Relaxed structures: Au2Ag12In5

The outermost plane of In on both faces of a (100) film of Au2Ag12In5 was replaced by Al, Pd or Sn. The film has 38 atoms in its cell. They relaxed, at the in-plane lattice that an earlier step gave it.

A (100) film of Au2Ag12In5, about 13 Å thick (on the ordered crystal's own axes), relaxed in PBEsol:
38
Lattice="6.9893 0 0 0 7.7086 0 0 0 25.8166" pbc="T T F"
In 3.024 3.854 6.505
In 0.048 0 7.222
Ag 5.161 2.496 7.881
Ag 5.161 5.212 7.881
Ag 2.395 1.507 7.959
Ag 2.395 6.201 7.959
Ag 0.665 3.854 8.222
Ag 4.638 0 8.739
Au 0.07 1.509 9.657
In 3.209 3.854 9.675
Au 0.07 6.2 9.657
Ag 2.362 0 10.35
Ag 6.332 3.854 10.954
Ag 4.588 1.57 11.106
Ag 4.588 6.139 11.106
Ag 1.762 2.412 11.832
Ag 1.762 5.297 11.832
In 6.957 0 12.052
In 4.128 3.854 12.765
In 3.06 0 13.051
In 0.231 3.854 13.764
Ag 5.426 1.443 13.985
Ag 5.426 6.266 13.985
Ag 2.6 2.284 14.711
Ag 2.6 5.424 14.711
Ag 0.855 0 14.863
Ag 4.826 3.854 15.466
In 3.978 0 16.142
Au 0.129 2.345 16.159
Au 0.129 5.363 16.159
Ag 2.55 3.854 17.077
Ag 6.523 0 17.595
Ag 2.027 1.358 17.936
Ag 4.792 2.347 17.858
Ag 4.792 5.362 17.858
Ag 2.027 6.351 17.936
In 0.151 3.854 18.595
In 4.164 0 19.311

A (100) film of Au2Ag12In5, about 13 Å thick (on the ordered crystal's own axes), relaxed in r2SCAN:
38
Lattice="6.9893 0 0 0 7.7086 0 0 0 25.8166" pbc="T T F"
In 3.005 3.854 6.328
In 0.03 0 7.087
Ag 5.185 2.477 7.663
Ag 5.185 5.231 7.663
Ag 2.391 1.494 7.821
Ag 2.391 6.215 7.821
Ag 0.677 3.854 8.089
Ag 4.636 0 8.672
Au 0.049 1.526 9.573
In 3.269 3.854 9.556
Au 0.049 6.182 9.573
Ag 2.353 0 10.27
Ag 6.345 3.854 10.943
Ag 4.579 1.565 11.09
Ag 4.579 6.144 11.09
Ag 1.768 2.421 11.791
Ag 1.768 5.288 11.791
In 6.956 0 12.007
In 4.15 3.854 12.773
In 3.038 0 13.043
In 0.232 3.854 13.809
Ag 5.42 1.433 14.026
Ag 5.42 6.275 14.026
Ag 2.609 2.289 14.726
Ag 2.609 5.419 14.726
Ag 0.843 0 14.873
Ag 4.835 3.854 15.547
Au 0.15 2.328 16.243
Au 0.15 5.381 16.243
In 3.919 0 16.26
Ag 2.552 3.854 17.145
Ag 6.511 0 17.727
Ag 4.796 2.36 17.995
Ag 4.796 5.348 17.995
Ag 2.003 1.377 18.153
Ag 2.003 6.332 18.153
In 0.168 3.854 18.729
In 4.182 0 19.489

A (100) film of Au2Ag12In5, about 13 Å thick (on the ordered crystal's own axes), with Al for the outermost In, relaxed in PBEsol:
38
Lattice="6.9893 0 0 0 7.7086 0 0 0 25.8065" pbc="T T F"
Al 3.126 3.854 6.96
In 0.098 0 7.206
Ag 5.188 2.495 7.827
Ag 5.188 5.214 7.827
Ag 2.43 1.527 7.922
Ag 2.43 6.181 7.922
Ag 0.716 3.854 8.156
Ag 4.66 0 8.711
Au 0.082 1.527 9.618
Au 0.082 6.181 9.618
In 3.212 3.854 9.801
Ag 2.366 0 10.309
Ag 6.331 3.854 10.946
Ag 4.591 1.567 11.086
Ag 4.591 6.142 11.086
Ag 1.726 2.399 11.854
Ag 1.726 5.309 11.854
In 6.948 0 12.001
In 4.133 3.854 12.794
In 3.055 0 13.012
In 0.24 3.854 13.806
Ag 5.462 1.455 13.953
Ag 5.462 6.254 13.953
Ag 2.597 2.288 14.721
Ag 2.597 5.421 14.721
Ag 0.857 0 14.861
Ag 4.821 3.854 15.498
In 3.976 0 16.005
Au 0.116 2.327 16.189
Au 0.116 5.382 16.189
Ag 2.528 3.854 17.095
Ag 6.471 0 17.65
Ag 4.758 2.327 17.885
Ag 4.758 5.381 17.885
Ag 2 1.36 17.98
Ag 2 6.349 17.98
In 0.101 3.854 18.601
Al 4.062 0 18.846

A (100) film of Au2Ag12In5, about 13 Å thick (on the ordered crystal's own axes), with Al for the outermost In, relaxed in r2SCAN:
38
Lattice="6.9893 0 0 0 7.7086 0 0 0 25.8065" pbc="T T F"
Al 3.152 3.854 6.841
In 0.099 0 7.103
Ag 5.233 2.469 7.601
Ag 5.233 5.239 7.601
Ag 2.445 1.51 7.776
Ag 2.445 6.199 7.776
Ag 0.738 3.854 7.985
Ag 4.669 0 8.649
Au 0.071 1.561 9.533
Au 0.071 6.148 9.533
In 3.254 3.854 9.709
Ag 2.36 0 10.226
Ag 6.337 3.854 10.938
Ag 4.586 1.555 11.074
Ag 4.586 6.153 11.074
Ag 1.734 2.411 11.815
Ag 1.734 5.297 11.815
In 6.949 0 11.949
In 4.162 3.854 12.799
In 3.026 0 13.007
In 0.239 3.854 13.858
Ag 5.454 1.443 13.992
Ag 5.454 6.266 13.992
Ag 2.602 2.299 14.733
Ag 2.602 5.41 14.733
Ag 0.851 0 14.869
Ag 4.828 3.854 15.581
In 3.933 0 16.098
Au 0.128 2.294 16.273
Au 0.128 5.415 16.273
Ag 2.519 3.854 17.158
Ag 6.45 0 17.821
Ag 4.743 2.344 18.031
Ag 4.743 5.364 18.031
Ag 1.955 1.385 18.206
Ag 1.955 6.323 18.206
In 0.099 3.854 18.704
Al 4.036 0 18.966

A (100) film of Au2Ag12In5, about 13 Å thick (on the ordered crystal's own axes), with Pd for the outermost In, relaxed in PBEsol:
38
Lattice="6.9893 0 0 0 7.7086 0 0 0 25.8065" pbc="T T F"
Pd 3.089 3.854 6.973
In 0.033 0 7.153
Ag 5.253 2.471 7.832
Ag 5.253 5.238 7.832
Ag 2.394 1.447 7.957
Ag 2.394 6.261 7.957
Ag 0.693 3.854 8.311
Ag 4.664 0 8.777
In 3.292 3.854 9.599
Au 0.062 1.483 9.675
Au 0.062 6.226 9.675
Ag 2.364 0 10.348
Ag 6.309 3.854 10.909
Ag 4.591 1.574 11.137
Ag 4.591 6.135 11.137
Ag 1.781 2.431 11.761
Ag 1.781 5.278 11.761
In 6.942 0 12.092
In 4.152 3.854 12.779
In 3.036 0 13.027
In 0.245 3.854 13.715
Ag 5.407 1.423 14.045
Ag 5.407 6.285 14.045
Ag 2.597 2.28 14.67
Ag 2.597 5.428 14.67
Ag 0.879 0 14.898
Ag 4.824 3.854 15.459
Au 0.136 2.371 16.132
Au 0.136 5.337 16.132
In 3.896 0 16.208
Ag 2.524 3.854 17.03
Ag 6.495 0 17.495
Ag 4.793 2.407 17.85
Ag 4.793 5.301 17.85
Ag 1.935 1.384 17.975
Ag 1.935 6.325 17.975
In 0.166 3.854 18.653
Pd 4.099 0 18.834

A (100) film of Au2Ag12In5, about 13 Å thick (on the ordered crystal's own axes), with Pd for the outermost In, relaxed in r2SCAN:
38
Lattice="6.9893 0 0 0 7.7086 0 0 0 25.8065" pbc="T T F"
Pd 3.122 3.854 6.847
In 0.034 0 6.997
Ag 5.319 2.442 7.6
Ag 5.319 5.266 7.6
Ag 2.392 1.438 7.821
Ag 2.392 6.271 7.821
Ag 0.725 3.854 8.228
Ag 4.668 0 8.695
In 3.39 3.854 9.484
Au 0.046 1.494 9.593
Au 0.046 6.215 9.593
Ag 2.362 0 10.262
Ag 6.333 3.854 10.908
Ag 4.576 1.58 11.106
Ag 4.576 6.128 11.106
Ag 1.785 2.436 11.722
Ag 1.785 5.273 11.722
In 6.926 0 12.037
In 4.178 3.854 12.802
In 3.01 0 13.005
In 0.261 3.854 13.77
Ag 5.403 1.418 14.084
Ag 5.403 6.29 14.084
Ag 2.612 2.274 14.701
Ag 2.612 5.434 14.701
Ag 0.855 0 14.899
Ag 4.826 3.854 15.545
Au 0.152 2.36 16.213
Au 0.152 5.348 16.213
In 3.798 0 16.322
Ag 2.52 3.854 17.111
Ag 6.463 0 17.578
Ag 4.796 2.416 17.985
Ag 4.796 5.292 17.985
Ag 1.869 1.412 18.207
Ag 1.869 6.296 18.207
In 0.165 3.854 18.809
Pd 4.066 0 18.959

A (100) film of Au2Ag12In5, about 13 Å thick (on the ordered crystal's own axes), with Sn for the outermost In, relaxed in PBEsol:
38
Lattice="6.9893 0 0 0 7.7086 0 0 0 25.8065" pbc="T T F"
Sn 3.074 3.854 6.601
In 0.043 0 7.23
Ag 5.2 2.49 7.855
Ag 5.2 5.219 7.855
Ag 2.401 1.496 7.965
Ag 2.401 6.213 7.965
Ag 0.7 3.854 8.233
Ag 4.644 0 8.759
Au 0.059 1.505 9.661
In 3.25 3.854 9.701
Au 0.059 6.203 9.661
Ag 2.353 0 10.344
Ag 6.329 3.854 10.925
Ag 4.585 1.558 11.127
Ag 4.585 6.15 11.127
Ag 1.764 2.418 11.811
Ag 1.764 5.291 11.811
In 6.956 0 12.066
In 4.155 3.854 12.763
In 3.033 0 13.044
In 0.232 3.854 13.74
Ag 5.424 1.436 13.995
Ag 5.424 6.272 13.995
Ag 2.602 2.296 14.679
Ag 2.602 5.413 14.679
Ag 0.859 0 14.881
Ag 4.835 3.854 15.463
In 3.938 0 16.105
Au 0.139 2.349 16.145
Au 0.139 5.36 16.145
Ag 2.543 3.854 17.047
Ag 6.487 0 17.573
Ag 4.787 2.359 17.841
Ag 4.787 5.35 17.841
Ag 1.988 1.365 17.952
Ag 1.988 6.344 17.952
In 0.156 3.854 18.576
Sn 4.113 0 19.205

A (100) film of Au2Ag12In5, about 13 Å thick (on the ordered crystal's own axes), with Sn for the outermost In, relaxed in r2SCAN:
38
Lattice="6.9893 0 0 0 7.7086 0 0 0 25.8065" pbc="T T F"
Sn 3.091 3.854 6.459
In 0.039 0 7.094
Ag 5.243 2.467 7.65
Ag 5.243 5.241 7.65
Ag 2.406 1.482 7.828
Ag 2.406 6.227 7.828
Ag 0.726 3.854 8.128
Ag 4.648 0 8.694
Au 0.046 1.513 9.578
In 3.318 3.854 9.603
Au 0.046 6.195 9.578
Ag 2.351 0 10.264
Ag 6.341 3.854 10.898
Ag 4.584 1.549 11.115
Ag 4.584 6.16 11.115
Ag 1.77 2.426 11.77
Ag 1.77 5.283 11.77
In 6.959 0 12.036
In 4.185 3.854 12.769
In 3.003 0 13.038
In 0.228 3.854 13.771
Ag 5.418 1.428 14.036
Ag 5.418 6.28 14.036
Ag 2.604 2.305 14.691
Ag 2.604 5.403 14.691
Ag 0.846 0 14.909
Ag 4.837 3.854 15.542
In 3.869 0 16.204
Au 0.153 2.341 16.228
Au 0.153 5.367 16.228
Ag 2.54 3.854 17.112
Ag 6.462 0 17.679
Ag 4.782 2.373 17.979
Ag 4.782 5.336 17.979
Ag 1.945 1.387 18.157
Ag 1.945 6.322 18.157
In 0.159 3.854 18.713
Sn 4.097 0 19.347
